Sc2TiPtN (P4/mmm)

Sc2TiPtN was modelled from Sc2TiSnN (P4/mmm) by replacing Sn by Pt.

How was it computed?
The geometry is from r2SCAN (our DFT code, 500 eV cutoff) under symmetry constraints. Single-point runs followed with the hybrid HSE06 (our DFT code). Values from PBEsol (our DFT code) and the machine-learned potential PET-OMat-S follow a separate relaxation.

Computing times, on virtual CPUs of a shared AMD EPYC server
Method | k-points | One run
r2SCAN (our DFT code) | 8×8×9 | 28 s on 1 CPU
r2SCAN (VASP) | 8×8×9 | not given
PBEsol (our DFT code) | 8×8×9 | 21 s on 1 CPU
r2SCAN (our DFT code, second run) | 8×8×9 | 20 s on 1 CPU
HSE06 (our DFT code) | 7×7×7 | 44 s on 2 CPUs
PET-OMat-S | n/a | under 1 s on 1 CPU
PBEsol+DMFT (w2dynamics) | 12×10×10 | not given
One run is the wall time to compute the 5-atom cell from scratch, at fixed geometry with those k-points, plus any analysis of its bands, orbitals and charges, which differs between methods. DMFT's k-points and times are for primitive cells, which can have fewer atoms, and one run covers its bands and all the iterations of its loop.

A machine-learned potential finds that this structure, once disturbed, distorts and gains at least 86 meV per atom. HSE06 tends to make a metal's bands too wide and its moments too large, so a GGA is often nearer to measurement. The density of states is a broadened average over interpolated bands, and can be 20% or more from the value at the Fermi level itself.

Where are the atoms?
The crystal is tetragonal (P4/mmm). Its primitive cell in fractional coordinates:
a, b, c = 4.387, 4.387, 4.007 Å; α, β, γ = 90°, 90°, 90°
N 0 0 0.5
Sc 0 0.5 0.5
Sc 0.5 0 0.5
Ti 0 0 0
Pt 0.5 0.5 0

What does the calculation predict?
Property | r2SCAN | HSE06 | PBEsol | PET-OMat-S
Formation energy (eV/atom) | −1.379 | n/a | −1.294 | −1.244
Volume per atom (Å³) | 15.42 | n/a | 15.08 | 15.66
Bulk modulus (GPa) | n/a | n/a | 161 | 142
Density of states at E_F (states/eV per atom) | 0.77 | 0.57 | 0.86 | n/a
Shear modulus (GPa) | n/a | n/a | 80 | 69
Debye temperature from elasticity (K) | n/a | n/a | 435 | 406
Highest phonon at Γ (cm⁻¹) | n/a | n/a | 599 | 575

It has no band gap in r2SCAN, and the states at the Fermi level are mainly Ti d and Sc d. It has none in HSE06 either. Dynamical mean-field theory (PBEsol+DMFT in w2dynamics; U = 4.6 eV and J = 0.57 eV on Ti d; a static U of 6 eV on N p) describes the paramagnet at 600 K. Such results depend on U and J, and some true Mott insulators stay metals. The paramagnet is a Fermi liquid. It has a mass enhancement of 1.2 and no large unscreened d moment.

What is known of its stability?
At 0 K, PBEsol finds no imaginary vibration at the zone centre, though PET-OMat-S finds it unstable, with imaginary vibration in a supercell of 40 atoms (down to 133i cm⁻¹).